Relaxed structures: TaNbS4

In TaNbS4, one S atom in 16 (next to 3 Ta) was replaced by N, P or As. All runs used one cell of 24 atoms, in which the atoms and the lattice relaxed.

TaNbS4 (P-6m2), relaxed in PBE+D3(BJ) (VASP):
{"group": "P-6m2", "cell": {"a": 3.299, "c": 11.618}, "sites": [["Nb", "1a", 0, 0, 0], ["S", "2h", "1/3", "2/3", 0.1347], ["S", "2i", "2/3", "1/3", 0.3651], ["Ta", "1b", 0, 0, 0.5]]}

N substituting for S (next to 3 Ta) in TaNbS4 (P-6m2), 1 in 16, relaxed in PBE+D3(BJ) (VASP):
{"group": "P3m1", "cell": {"a": 6.565, "c": 11.618}, "sites": [["N", "1a", 0, 0, 0.4151], ["Nb", "1c", "2/3", "1/3", 0.0013], ["Nb", "3d", 0.1661, 0.3322, 0.9994], ["S", "1a", 0, 0, 0.6441], ["S", "1b", "1/3", "2/3", 0.1337], ["S", "1b", "1/3", "2/3", 0.864], ["S", "3d", 0.0001, 0.5, 0.3598], ["S", "3d", 0.0023, 0.5011, 0.629], ["S", "3d", 0.3317, 0.1659, 0.136], ["S", "3d", 0.3343, 0.1672, 0.8651], ["Ta", "1c", "2/3", "1/3", 0.4963], ["Ta", "3d", 0.16, 0.32, 0.4926]]}

P substituting for S (next to 3 Ta) in TaNbS4 (P-6m2), 1 in 16, relaxed in PBE+D3(BJ) (VASP):
{"group": "P3m1", "cell": {"a": 6.605, "c": 11.42}, "sites": [["Nb", "1c", "2/3", "1/3", 0.006], ["Nb", "3d", 0.1681, 0.3362, 0.0023], ["P", "1a", 0, 0, 0.3568], ["S", "1a", 0, 0, 0.6334], ["S", "1b", "1/3", "2/3", 0.1394], ["S", "1b", "1/3", "2/3", 0.8647], ["S", "3d", 0.3273, 0.1637, 0.1402], ["S", "3d", 0.3347, 0.1673, 0.8673], ["S", "3d", 0.5002, 0.0003, 0.3604], ["S", "3d", 0.5003, 0.0006, 0.6348], ["Ta", "1c", "2/3", "1/3", 0.4984], ["Ta", "3d", 0.1668, 0.3336, 0.4953]]}

As substituting for S (next to 3 Ta) in TaNbS4 (P-6m2), 1 in 16, relaxed in PBE+D3(BJ) (VASP):
{"group": "P3m1", "cell": {"a": 6.614, "c": 11.434}, "sites": [["As", "1a", 0, 0, 0.3452], ["Nb", "1c", "2/3", "1/3", 0.0057], ["Nb", "3d", 0.1705, 0.3409, 0.0018], ["S", "1a", 0, 0, 0.6314], ["S", "1b", "1/3", "2/3", 0.1406], ["S", "1b", "1/3", "2/3", 0.863], ["S", "3d", 0, 0.5, 0.3621], ["S", "3d", 0.3256, 0.1628, 0.1385], ["S", "3d", 0.334, 0.167, 0.8678], ["S", "3d", 0.5004, 0.0008, 0.6367], ["Ta", "1c", "2/3", "1/3", 0.4995], ["Ta", "3d", 0.169, 0.3379, 0.4978]]}
